Relaxed structures: GeO2

Films of GeO2 with (100) faces were cut to different thicknesses. Each has the bulk's composition, and bare surfaces. The in-plane lattice was held at the bulk's, and all atoms relaxed.

GeO2 (Pnma), relaxed in HSE06 (VASP):
{"group": "Pnma", "cell": {"a": 5.151, "b": 3.738, "c": 8.01}, "sites": [["Ge", "4c", 0.0707, 0.25, 0.8655], ["O", "4c", 0.0237, 0.75, 0.9145], ["O", "4c", 0.0988, 0.75, 0.3229]]}

The (100) surface of GeO2 (Pnma), 4.8 Å film, relaxed in HSE06 (VASP):
12
Lattice="3.7374 0 0 0 8.0123 0 0 0 16.242" pbc="T T F"
O 0.934 3.286 6.904
O 2.803 4.727 6.905
O 2.803 1.206 7.133
O 0.934 6.806 7.133
Ge 2.803 2.954 7.313
Ge 0.934 5.058 7.313
Ge 2.803 1.052 8.928
Ge 0.934 6.96 8.929
O 2.803 2.8 9.109
O 0.934 5.213 9.109
O 0.934 0.721 9.337
O 2.803 7.292 9.338

The (100) surface of GeO2 (Pnma), 4.8 Å film, relaxed in PBEsol (VASP):
12
Lattice="3.7133 0 0 0 8.1577 0 0 0 16.242" pbc="T T F"
O 0.928 3.352 6.891
O 2.785 4.806 6.89
O 2.785 1.234 7.114
O 0.928 6.923 7.113
Ge 2.785 3.004 7.32
Ge 0.928 5.154 7.319
Ge 2.785 1.075 8.923
Ge 0.928 7.083 8.922
O 2.785 2.845 9.129
O 0.928 5.313 9.128
O 0.928 0.727 9.352
O 2.785 7.431 9.351

The (100) surface of GeO2 (Pnma), 4.8 Å film, relaxed in r2SCAN (VASP):
12
Lattice="3.6886 0 0 0 8.1462 0 0 0 16.242" pbc="T T F"
O 0.922 3.344 6.901
O 2.766 4.801 6.897
O 2.766 1.233 7.125
O 0.922 6.914 7.121
Ge 2.766 2.997 7.319
Ge 0.922 5.15 7.314
Ge 2.766 1.077 8.928
Ge 0.922 7.07 8.923
O 2.766 2.841 9.121
O 0.922 5.306 9.116
O 0.922 0.728 9.345
O 2.766 7.417 9.341

The (100) surface of GeO2 (Pnma), 7.2 Å film, relaxed in HSE06 (VASP):
18
Lattice="3.7374 0 0 0 8.0123 0 0 0 18.6556" pbc="T T F"
O 0.934 3.295 7.109
O 2.803 4.717 7.109
O 2.803 1.245 7.464
Ge 2.803 2.942 7.485
Ge 0.934 5.071 7.485
O 0.934 6.768 7.464
O 0.934 0.803 9.328
Ge 2.803 1.005 9.328
O 2.803 2.936 9.328
O 0.934 5.076 9.328
Ge 0.934 7.007 9.328
O 2.803 7.209 9.328
O 2.803 1.245 11.191
Ge 2.803 2.942 11.17
Ge 0.934 5.071 11.17
O 0.934 6.768 11.191
O 0.934 3.295 11.546
O 2.803 4.717 11.546

The (100) surface of GeO2 (Pnma), 7.2 Å film, relaxed in PBEsol (VASP):
18
Lattice="3.7133 0 0 0 8.1577 0 0 0 18.6556" pbc="T T F"
O 0.928 3.36 7.078
O 2.785 4.798 7.079
O 2.785 1.277 7.447
O 0.928 6.881 7.447
Ge 2.785 2.992 7.473
Ge 0.928 5.166 7.473
O 0.928 0.796 9.328
Ge 2.785 1.036 9.328
O 2.785 2.989 9.328
O 0.928 5.169 9.328
Ge 0.928 7.122 9.328
O 2.785 7.361 9.328
O 2.785 1.277 11.209
Ge 2.785 2.992 11.182
Ge 0.928 5.166 11.182
O 0.928 6.881 11.209
O 0.928 3.36 11.577
O 2.785 4.798 11.577

The (100) surface of GeO2 (Pnma), 7.2 Å film, relaxed in r2SCAN (VASP):
18
Lattice="3.6886 0 0 0 8.1462 0 0 0 18.6556" pbc="T T F"
O 0.922 3.353 7.099
O 2.766 4.793 7.099
O 2.766 1.274 7.456
Ge 2.766 2.984 7.48
Ge 0.922 5.162 7.48
O 0.922 6.872 7.456
O 0.922 0.799 9.328
Ge 2.766 1.032 9.328
O 2.766 2.982 9.328
O 0.922 5.164 9.328
Ge 0.922 7.114 9.328
O 2.766 7.347 9.328
O 2.766 1.274 11.199
Ge 2.766 2.984 11.175
Ge 0.922 5.162 11.175
O 0.922 6.872 11.199
O 0.922 3.353 11.557
O 2.766 4.793 11.557

The (100) surface of GeO2 (Pnma), 9.7 Å film, relaxed in HSE06 (VASP):
24
Lattice="3.7374 0 0 0 8.0123 0 0 0 21.0692" pbc="T T F"
O 0.934 3.295 7.395
O 2.803 4.717 7.395
O 2.803 1.241 7.637
O 0.934 6.771 7.637
Ge 2.803 2.946 7.76
Ge 0.934 5.066 7.76
Ge 2.803 1.01 9.476
Ge 0.934 7.002 9.476
O 0.934 0.784 9.579
O 2.803 2.825 9.591
O 0.934 5.187 9.591
O 2.803 7.228 9.579
O 2.803 1.181 11.478
O 0.934 3.222 11.49
O 2.803 4.79 11.49
O 0.934 6.831 11.478
Ge 2.803 2.996 11.593
Ge 0.934 5.016 11.593
Ge 2.803 1.06 13.309
Ge 0.934 6.953 13.309
O 2.803 2.765 13.432
O 0.934 5.247 13.432
O 0.934 0.711 13.674
O 2.803 7.301 13.674

The (100) surface of GeO2 (Pnma), 9.7 Å film, relaxed in PBEsol (VASP):
24
Lattice="3.7133 0 0 0 8.1577 0 0 0 21.0692" pbc="T T F"
O 0.928 3.361 7.366
O 2.785 4.796 7.366
O 2.785 1.272 7.612
O 0.928 6.885 7.611
Ge 2.785 2.996 7.749
Ge 0.928 5.161 7.749
Ge 2.785 1.037 9.466
Ge 0.928 7.122 9.465
O 0.928 0.783 9.574
O 2.785 2.871 9.592
O 0.928 5.287 9.592
O 2.785 7.375 9.574
O 2.785 1.208 11.477
O 0.928 3.296 11.495
O 2.785 4.862 11.495
O 0.928 6.95 11.477
Ge 2.785 3.043 11.604
Ge 0.928 5.115 11.603
Ge 2.785 1.082 13.321
Ge 0.928 7.075 13.32
O 2.785 2.806 13.458
O 0.928 5.351 13.457
O 0.928 0.718 13.703
O 2.785 7.44 13.703

The (100) surface of GeO2 (Pnma), 9.7 Å film, relaxed in r2SCAN (VASP):
24
Lattice="3.6886 0 0 0 8.1462 0 0 0 21.0692" pbc="T T F"
O 0.922 3.355 7.387
O 2.766 4.792 7.388
O 2.766 1.27 7.63
O 0.922 6.876 7.631
Ge 2.766 2.989 7.758
Ge 0.922 5.158 7.758
Ge 2.766 1.034 9.477
Ge 0.922 7.112 9.478
O 0.922 0.785 9.579
O 2.766 2.868 9.595
O 0.922 5.278 9.596
O 2.766 7.361 9.579
O 2.766 1.205 11.474
O 0.922 3.288 11.49
O 2.766 4.858 11.49
O 0.922 6.941 11.474
Ge 2.766 3.039 11.591
Ge 0.922 5.107 11.592
Ge 2.766 1.085 13.311
Ge 0.922 7.062 13.312
O 2.766 2.803 13.438
O 0.922 5.343 13.439
O 0.922 0.719 13.682
O 2.766 7.428 13.682
